Relaxed structures: SnPb4Ge5

In SnPb4Ge5, every Sn atom was replaced by Zr or Hf. Each began in the structure of SnPb4Ge5, and the atoms and the lattice relaxed within its symmetry.

SnPb4Ge5 (I-4), relaxed in LAK (VASP):
{"group": "I-4", "cell": {"a": 10.221, "c": 6.479}, "sites": [["Ge", "2c", 0, 0.5, 0.25], ["Ge", "8g", 0.0975, 0.8043, 0.7575], ["Pb", "8g", 0.1001, 0.2983, 0.5], ["Sn", "2a", 0, 0, 0]]}

ZrPb4Ge5 (I-4), relaxed in PBEsol (VASP):
{"group": "I-4", "cell": {"a": 9.953, "c": 6.262}, "sites": [["Ge", "2c", 0, 0.5, 0.25], ["Ge", "8g", 0.0999, 0.8056, 0.7595], ["Pb", "8g", 0.0982, 0.298, 0.5042], ["Zr", "2a", 0, 0, 0]]}

ZrPb4Ge5 (I-4), relaxed in LAK (VASP):
{"group": "I-4", "cell": {"a": 10.226, "c": 6.485}, "sites": [["Ge", "2c", 0, 0.5, 0.25], ["Ge", "8g", 0.0984, 0.8061, 0.7571], ["Pb", "8g", 0.1, 0.2989, 0.5042], ["Zr", "2a", 0, 0, 0]]}

HfPb4Ge5 (I-4), relaxed in PBEsol (VASP):
{"group": "I-4", "cell": {"a": 9.926, "c": 6.262}, "sites": [["Ge", "2c", 0, 0.5, 0.25], ["Ge", "8g", 0.0989, 0.8067, 0.7604], ["Hf", "2a", 0, 0, 0], ["Pb", "8g", 0.0988, 0.2978, 0.5039]]}

HfPb4Ge5 (I-4), relaxed in LAK (VASP):
{"group": "I-4", "cell": {"a": 10.2, "c": 6.471}, "sites": [["Ge", "2c", 0, 0.5, 0.25], ["Ge", "8g", 0.0977, 0.8074, 0.7595], ["Hf", "2a", 0, 0, 0], ["Pb", "8g", 0.1, 0.2982, 0.504]]}
